Relaxed structures: Nb2Se3

In a sheet of Nb2Se3, one Nb atom in 14 (site 1 of 2) was replaced by Sb or Ta. All runs used one cell of 35 atoms, in which the atoms and the in-plane lattice relaxed.

A sheet of Nb2Se3, relaxed in r2SCAN:
35
Lattice="-8.6323 2.9903 0 1.7265 -8.971 0 0 0 19.9545" pbc="T T F"
Se -1.726 -6.977 6.577
Se -6.906 -3.987 6.577
Se -3.453 -3.987 6.577
Se 0 -3.987 6.577
Se -5.179 -0.997 6.577
Se -1.726 -0.997 6.577
Se -6.906 1.994 6.577
Nb -3.453 -5.981 8.234
Nb 0 -5.981 8.234
Nb -5.179 -2.99 8.234
Nb -1.726 -2.99 8.234
Nb -6.906 0 8.234
Nb -3.453 0 8.234
Nb 0 0 8.234
Se 0 -7.974 10.021
Se -5.179 -4.984 10.021
Se -1.726 -4.984 10.021
Se -6.906 -1.994 10.021
Se -3.453 -1.994 10.021
Se 0 -1.994 10.021
Se -5.179 0.997 10.021
Nb -3.453 -5.981 11.707
Nb 0 -5.981 11.707
Nb -5.179 -2.99 11.707
Nb -1.726 -2.99 11.707
Nb -6.906 0 11.707
Nb -3.453 0 11.707
Nb 0 0 11.707
Se 0 -7.974 13.382
Se -5.179 -4.984 13.382
Se -1.726 -4.984 13.382
Se -6.906 -1.994 13.382
Se -3.453 -1.994 13.382
Se 0 -1.994 13.382
Se -5.179 0.997 13.382

A sheet of Nb2Se3, relaxed in PBEsol:
35
Lattice="-8.4702 2.9342 0 1.694 -8.8025 0 0 0 19.9545" pbc="T T F"
Se -1.694 -6.846 6.552
Se -6.776 -3.912 6.552
Se -3.388 -3.912 6.552
Se 0 -3.912 6.552
Se -5.082 -0.978 6.552
Se -1.694 -0.978 6.552
Se -6.776 1.956 6.552
Nb -3.388 -5.868 8.239
Nb 0 -5.868 8.239
Nb -5.082 -2.934 8.239
Nb -1.694 -2.934 8.239
Nb -6.776 0 8.239
Nb -3.388 0 8.239
Nb 0 0 8.239
Se 0 -7.824 10.024
Se -5.082 -4.89 10.024
Se -1.694 -4.89 10.024
Se -6.776 -1.956 10.024
Se -3.388 -1.956 10.024
Se 0 -1.956 10.024
Se -5.082 0.978 10.024
Nb -3.388 -5.868 11.708
Nb 0 -5.868 11.708
Nb -5.082 -2.934 11.708
Nb -1.694 -2.934 11.708
Nb -6.776 0 11.708
Nb -3.388 0 11.708
Nb 0 0 11.708
Se 0 -7.824 13.399
Se -5.082 -4.89 13.399
Se -1.694 -4.89 13.399
Se -6.776 -1.956 13.399
Se -3.388 -1.956 13.399
Se 0 -1.956 13.399
Se -5.082 0.978 13.399

A sheet of Nb2Se3, relaxed in HSE06:
35
Lattice="-8.5381 2.9577 0 1.7076 -8.8731 0 0 0 19.9545" pbc="T T F"
Se -1.708 -6.901 6.579
Se -6.831 -3.944 6.579
Se -3.415 -3.944 6.579
Se 0 -3.944 6.579
Se -5.123 -0.986 6.579
Se -1.708 -0.986 6.579
Se -6.831 1.972 6.579
Nb -3.415 -5.915 8.245
Nb 0 -5.915 8.245
Nb -5.123 -2.958 8.245
Nb -1.708 -2.958 8.245
Nb -6.831 0 8.245
Nb -3.415 0 8.245
Nb 0 0 8.245
Se 0 -7.887 10.026
Se -5.123 -4.929 10.026
Se -1.708 -4.929 10.026
Se -6.831 -1.972 10.026
Se -3.415 -1.972 10.026
Se 0 -1.972 10.026
Se -5.123 0.986 10.026
Nb -3.415 -5.915 11.696
Nb 0 -5.915 11.696
Nb -5.123 -2.958 11.696
Nb -1.708 -2.958 11.696
Nb -6.831 0 11.696
Nb -3.415 0 11.696
Nb 0 0 11.696
Se 0 -7.887 13.373
Se -5.123 -4.929 13.373
Se -1.708 -4.929 13.373
Se -6.831 -1.972 13.373
Se -3.415 -1.972 13.373
Se 0 -1.972 13.373
Se -5.123 0.986 13.373

A sheet of Nb2Se3, relaxed in HISS:
35
Lattice="-8.5276 2.954 0 1.7055 -8.8621 0 0 0 19.9545" pbc="T T F"
Se -1.706 -6.893 6.598
Se -6.822 -3.939 6.598
Se -3.411 -3.939 6.598
Se 0 -3.939 6.598
Se -5.117 -0.985 6.598
Se -1.706 -0.985 6.598
Se -6.822 1.969 6.598
Nb -3.411 -5.908 8.251
Nb 0 -5.908 8.251
Nb -5.117 -2.954 8.251
Nb -1.706 -2.954 8.251
Nb -6.822 0 8.251
Nb -3.411 0 8.251
Nb 0 0 8.251
Se 0 -7.877 10.024
Se -5.117 -4.923 10.024
Se -1.706 -4.923 10.024
Se -6.822 -1.969 10.024
Se -3.411 -1.969 10.024
Se 0 -1.969 10.024
Se -5.117 0.985 10.024
Nb -3.411 -5.908 11.691
Nb 0 -5.908 11.691
Nb -5.117 -2.954 11.691
Nb -1.706 -2.954 11.691
Nb -6.822 0 11.691
Nb -3.411 0 11.691
Nb 0 0 11.691
Se 0 -7.877 13.356
Se -5.117 -4.923 13.356
Se -1.706 -4.923 13.356
Se -6.822 -1.969 13.356
Se -3.411 -1.969 13.356
Se 0 -1.969 13.356
Se -5.117 0.985 13.356

Sb substituting for Nb (site 1 of 2) in a sheet of Nb2Se3, 1 in 14, relaxed in r2SCAN (doubtful: the cells may differ in a second way, such as a distortion that only some of them made, so their differences needn't come from the stated change):
35
Lattice="-8.7945 3.0465 0 1.7589 -9.1395 0 0 0 19.9545" pbc="T T F"
Se -5.277 -1.016 6.395
Se -1.824 -7.162 6.496
Se 0.078 -4.092 6.496
Se -3.531 -3.979 6.496
Se -7.066 -3.984 6.76
Se -1.811 -1.081 6.76
Se -6.953 2.018 6.76
Nb 0 0 8.048
Nb -0.337 -5.991 8.212
Nb -3.261 -5.852 8.212
Nb -1.679 -3.389 8.212
Nb -5.131 -2.809 8.208
Nb -6.903 -0.245 8.208
Nb -3.796 0.008 8.208
Se -0.053 -8.128 9.902
Se -5.254 -5.03 9.902
Se 0.03 -2.075 9.902
Se -7.042 -2.128 9.986
Se -3.431 -1.988 9.986
Se -5.358 1.069 9.986
Se -1.759 -5.078 10.09
Nb -3.466 -6.07 11.701
Nb -0.046 -6.06 11.701
Nb -1.765 -3.103 11.701
Nb -5.174 -2.997 11.664
Nb -7.044 -0.114 11.664
Nb -3.612 0.064 11.664
Sb 0 0 12.306
Se -6.993 -2.098 13.316
Se -3.481 -1.961 13.316
Se -5.356 1.012 13.316
Se -1.759 -5.078 13.398
Se -0.258 -7.999 13.489
Se -5.039 -4.917 13.489
Se 0.021 -2.317 13.489

Sb substituting for Nb (site 1 of 2) in a sheet of Nb2Se3, 1 in 14, relaxed in PBEsol:
35
Lattice="-8.5282 2.9543 0 1.7056 -8.8628 0 0 0 19.9545" pbc="T T F"
Se -1.698 -6.895 6.525
Se -6.799 -3.92 6.544
Se -3.417 -3.945 6.525
Se -0.002 -3.931 6.525
Se -5.117 -0.985 6.498
Se -1.734 -0.974 6.544
Se -6.818 1.94 6.544
Nb -3.396 -5.921 8.198
Nb 0.003 -5.889 8.198
Nb -1.724 -2.961 8.198
Nb -5.068 -2.909 8.224
Nb -6.808 -0.065 8.224
Nb -3.475 0.02 8.224
Nb 0 0 8.169
Se -1.706 -4.924 9.937
Se 0.036 -7.91 9.987
Se -5.162 -4.939 9.987
Se -6.819 -2.034 9.993
Se -3.357 -1.934 9.993
Se 0.01 -1.923 9.987
Se -5.175 1.014 9.993
Nb -3.34 -5.875 11.67
Nb -0.064 -5.863 11.67
Nb -1.713 -3.033 11.67
Nb -5.042 -2.895 11.667
Nb -6.809 -0.094 11.667
Nb -3.5 0.035 11.667
Sb 0 0 12.372
Se -6.804 -2.042 13.346
Se -3.358 -1.918 13.346
Se -5.189 1.005 13.346
Se -1.706 -4.924 13.411
Se -0.303 -7.715 13.531
Se -4.824 -4.743 13.531
Se 0.01 -2.313 13.531

Sb substituting for Nb (site 1 of 2) in a sheet of Nb2Se3, 1 in 14, relaxed in HSE06 (doubtful: the cells may differ in a second way, such as a distortion that only some of them made, so their differences needn't come from the stated change):
35
Lattice="-8.7068 3.0161 0 1.7414 -9.0484 0 0 0 19.9545" pbc="T T F"
Se -5.224 -1.005 6.416
Se -1.815 -7.092 6.513
Se 0.084 -4.059 6.513
Se -3.492 -3.93 6.513
Se -6.997 -3.949 6.746
Se -1.788 -1.069 6.746
Se -6.887 2.002 6.746
Nb 0 0 8.057
Nb -0.333 -5.943 8.22
Nb -3.239 -5.788 8.22
Nb -1.652 -3.349 8.22
Nb -5.102 -2.78 8.226
Nb -6.822 -0.224 8.226
Nb -3.749 -0.012 8.226
Se -0.04 -8.057 9.912
Se -5.216 -4.985 9.912
Se 0.032 -2.039 9.912
Se -6.978 -2.105 9.99
Se -3.395 -1.975 9.99
Se -5.299 1.064 9.99
Se -1.741 -5.027 10.082
Nb -3.427 -6.011 11.69
Nb -0.046 -5.995 11.69
Nb -1.751 -3.074 11.69
Nb -5.128 -2.969 11.654
Nb -6.972 -0.107 11.654
Nb -3.572 0.06 11.654
Sb 0 0 12.295
Se -6.924 -2.071 13.306
Se -3.451 -1.945 13.306
Se -5.297 1 13.306
Se -1.741 -5.027 13.388
Se -0.261 -7.915 13.479
Se -4.983 -4.865 13.479
Se 0.02 -2.301 13.479

Sb substituting for Nb (site 1 of 2) in a sheet of Nb2Se3, 1 in 14, relaxed in HISS (doubtful: the cells may differ in a second way, such as a distortion that only some of them made, so their differences needn't come from the stated change):
35
Lattice="-8.7204 3.0208 0 1.7441 -9.0625 0 0 0 19.9545" pbc="T T F"
Se -5.232 -1.007 6.41
Se -1.827 -7.108 6.538
Se 0.093 -4.07 6.538
Se -3.498 -3.927 6.538
Se -7.005 -3.961 6.782
Se -1.788 -1.065 6.782
Se -6.904 2.005 6.782
Nb 0 0 8.056
Nb -0.356 -5.945 8.22
Nb -3.226 -5.782 8.22
Nb -1.65 -3.378 8.22
Nb -5.119 -2.744 8.234
Nb -6.793 -0.237 8.234
Nb -3.785 -0.041 8.234
Se -0.056 -8.065 9.89
Se -5.212 -4.981 9.89
Se 0.036 -2.058 9.89
Se -6.997 -2.104 9.989
Se -3.4 -1.987 9.989
Se -5.299 1.07 9.989
Se -1.744 -5.035 10.099
Nb -3.437 -6.025 11.687
Nb -0.04 -6.006 11.687
Nb -1.755 -3.074 11.687
Nb -5.144 -2.967 11.651
Nb -6.974 -0.104 11.651
Nb -3.579 0.049 11.651
Sb 0 0 12.295
Se -6.937 -2.067 13.289
Se -3.462 -1.953 13.289
Se -5.298 0.999 13.289
Se -1.744 -5.035 13.367
Se -0.251 -7.937 13.457
Se -5.004 -4.877 13.457
Se 0.023 -2.29 13.457

Ta substituting for Nb (site 1 of 2) in a sheet of Nb2Se3, 1 in 14, relaxed in r2SCAN (doubtful):
35
Lattice="-8.6296 2.9894 0 1.7259 -8.9681 0 0 0 19.9545" pbc="T T F"
Se -1.712 -6.977 6.59
Se -6.897 -3.986 6.568
Se -3.46 -3.997 6.59
Se -0.005 -3.973 6.59
Se -5.178 -0.996 6.562
Se -1.729 -0.991 6.568
Se -6.907 1.987 6.568
Nb -3.459 -6.016 8.231
Nb 0.036 -5.966 8.231
Nb -5.187 -2.968 8.237
Nb -1.755 -2.965 8.231
Nb -6.881 -0.002 8.237
Nb -3.465 -0.019 8.237
Nb 0 0 8.228
Se 0.006 -7.976 10.024
Se -5.184 -4.986 10.024
Se -1.726 -4.982 10.011
Se -6.903 -1.986 10.024
Se -3.458 -1.996 10.024
Se 0 -1.985 10.024
Se -5.172 0.992 10.024
Nb -3.447 -5.982 11.702
Nb 0 -5.973 11.702
Nb -5.182 -2.985 11.707
Nb -1.731 -2.992 11.702
Nb -6.898 0.001 11.707
Nb -3.454 -0.006 11.707
Ta 0 0 11.724
Se 0.008 -7.974 13.378
Se -5.184 -4.988 13.378
Se -1.726 -4.982 13.381
Se -6.907 -1.989 13.384
Se -3.453 -1.998 13.384
Se -0.002 -1.985 13.378
Se -5.173 0.998 13.384

Ta substituting for Nb (site 1 of 2) in a sheet of Nb2Se3, 1 in 14, relaxed in PBEsol:
35
Lattice="-8.4681 2.9334 0 1.6936 -8.8003 0 0 0 19.9545" pbc="T T F"
Se -6.772 -3.91 6.548
Se -5.081 -0.978 6.547
Se -1.695 -0.976 6.548
Se -6.775 1.953 6.548
Se -1.689 -6.845 6.555
Se -3.389 -3.915 6.555
Se -0.002 -3.907 6.555
Nb -3.389 -5.879 8.237
Nb 0.011 -5.863 8.237
Nb -5.082 -2.927 8.239
Nb -1.703 -2.926 8.237
Nb -6.768 -0.002 8.239
Nb -3.392 -0.004 8.239
Nb 0 0 8.234
Se 0.004 -7.825 10.027
Se -5.085 -4.892 10.027
Se -1.694 -4.889 10.02
Se -6.775 -1.952 10.024
Se -3.39 -1.958 10.024
Se 0 -1.951 10.027
Se -5.078 0.976 10.024
Nb -3.384 -5.869 11.705
Nb 0 -5.862 11.705
Nb -5.084 -2.93 11.706
Nb -1.698 -2.935 11.705
Nb -6.77 0.001 11.706
Nb -3.389 -0.005 11.706
Ta 0 0 11.726
Se 0.003 -7.823 13.398
Se -5.083 -4.891 13.398
Se -1.694 -4.889 13.399
Se -6.776 -1.952 13.399
Se -3.39 -1.959 13.399
Se -0.001 -1.953 13.398
Se -5.077 0.977 13.399

Ta substituting for Nb (site 1 of 2) in a sheet of Nb2Se3, 1 in 14, relaxed in HSE06 (doubtful: the cells may differ in a second way, such as a distortion that only some of them made, so their differences needn't come from the stated change):
35
Lattice="-8.5577 2.9645 0 1.7115 -8.8934 0 0 0 19.9545" pbc="T T F"
Se -5.135 -0.988 6.433
Se -6.762 -3.976 6.514
Se -1.733 -0.904 6.514
Se -6.908 1.915 6.514
Se -1.649 -6.911 6.695
Se -3.449 -4.01 6.695
Se -0.037 -3.901 6.695
Nb -3.535 -6.193 8.215
Nb 0.284 -5.894 8.215
Nb -5.212 -2.818 8.234
Nb -1.884 -2.736 8.215
Nb -3.511 -0.14 8.234
Nb -6.681 -0.006 8.234
Nb 0 0 8.22
Se -1.712 -4.941 9.949
Se -0.008 -7.914 10.007
Se -5.138 -4.929 10.007
Se 0.011 -1.98 10.007
Se -6.834 -1.953 10.062
Se -3.449 -1.977 10.062
Se -5.121 0.966 10.062
Nb -3.412 -5.92 11.69
Nb -0.013 -5.924 11.69
Nb -1.709 -2.978 11.69
Nb -5.128 -2.946 11.737
Nb -6.833 -0.015 11.737
Nb -3.442 -0.004 11.737
Ta 0 0 11.707
Se 0.009 -7.902 13.37
Se -5.137 -4.95 13.37
Se -1.712 -4.941 13.369
Se -6.866 -1.987 13.398
Se -3.404 -1.988 13.398
Se -0.007 -1.97 13.37
Se -5.134 1.011 13.398

Ta substituting for Nb (site 1 of 2) in a sheet of Nb2Se3, 1 in 14, relaxed in HISS (doubtful: the cells may differ in a second way, such as a distortion that only some of them made, so their differences needn't come from the stated change):
35
Lattice="-8.5571 2.9643 0 1.7114 -8.8928 0 0 0 19.9545" pbc="T T F"
Se -5.134 -0.988 6.442
Se -6.77 -3.985 6.507
Se -1.721 -0.907 6.507
Se -6.911 1.927 6.507
Se -1.647 -6.917 6.745
Se -3.455 -4.008 6.745
Se -0.032 -3.897 6.745
Nb -3.558 -6.208 8.223
Nb 0.309 -5.906 8.223
Nb -5.274 -2.824 8.226
Nb -1.886 -2.708 8.223
Nb -3.475 -0.191 8.226
Nb 0 0 8.216
Nb -6.654 0.051 8.226
Se -1.711 -4.94 9.946
Se -0.002 -7.916 10.004
Se -5.144 -4.933 10.004
Se 0.011 -1.972 10.004
Se -3.462 -1.989 10.065
Se -6.837 -1.936 10.065
Se -5.104 0.961 10.065
Nb -3.412 -5.919 11.687
Nb -0.014 -5.924 11.687
Nb -5.134 -2.954 11.736
Nb -1.708 -2.979 11.687
Nb -6.837 -0.005 11.736
Nb -3.432 -0.005 11.736
Ta 0 0 11.702
Se 0.011 -7.901 13.355
Se -5.136 -4.952 13.355
Se -1.711 -4.94 13.352
Se -6.867 -1.983 13.381
Se -3.406 -1.991 13.381
Se -0.009 -1.969 13.355
Se -5.13 1.01 13.381
